Relaxed structures: ReSeTe

In ReSeTe, every Re atom was replaced by Mo or W. Each began in the structure of ReSeTe, and the atoms and the lattice relaxed within its symmetry.

ReSeTe (P-6m2), spin-polarized, unstable to distortion according to a learned potential, relaxed in PBE+D3(BJ):
{"group": "P-6m2", "cell": {"a": 3.39, "c": 12.997}, "sites": [["Re", "1a", 0, 0, 0], ["Re", "1d", "1/3", "2/3", 0.5], ["Se", "2g", 0, 0, 0.3778], ["Te", "2h", "1/3", "2/3", 0.1437]]}

WSeTe (P-6m2), relaxed in PBE+D3(BJ):
{"group": "P-6m2", "cell": {"a": 3.385, "c": 13.28}, "sites": [["Se", "2g", 0, 0, 0.376], ["Te", "2h", "1/3", "2/3", 0.1411], ["W", "1a", 0, 0, 0], ["W", "1d", "1/3", "2/3", 0.5]]}

WSeTe (P-6m2), held on the lattice of ReSeTe, relaxed in PBE+D3(BJ):
{"group": "P-6m2", "cell": {"a": 3.39, "c": 12.997}, "sites": [["Se", "2g", 0, 0, 0.3738], ["Te", "2h", "1/3", "2/3", 0.1435], ["W", "1a", 0, 0, 0], ["W", "1d", "1/3", "2/3", 0.5]]}
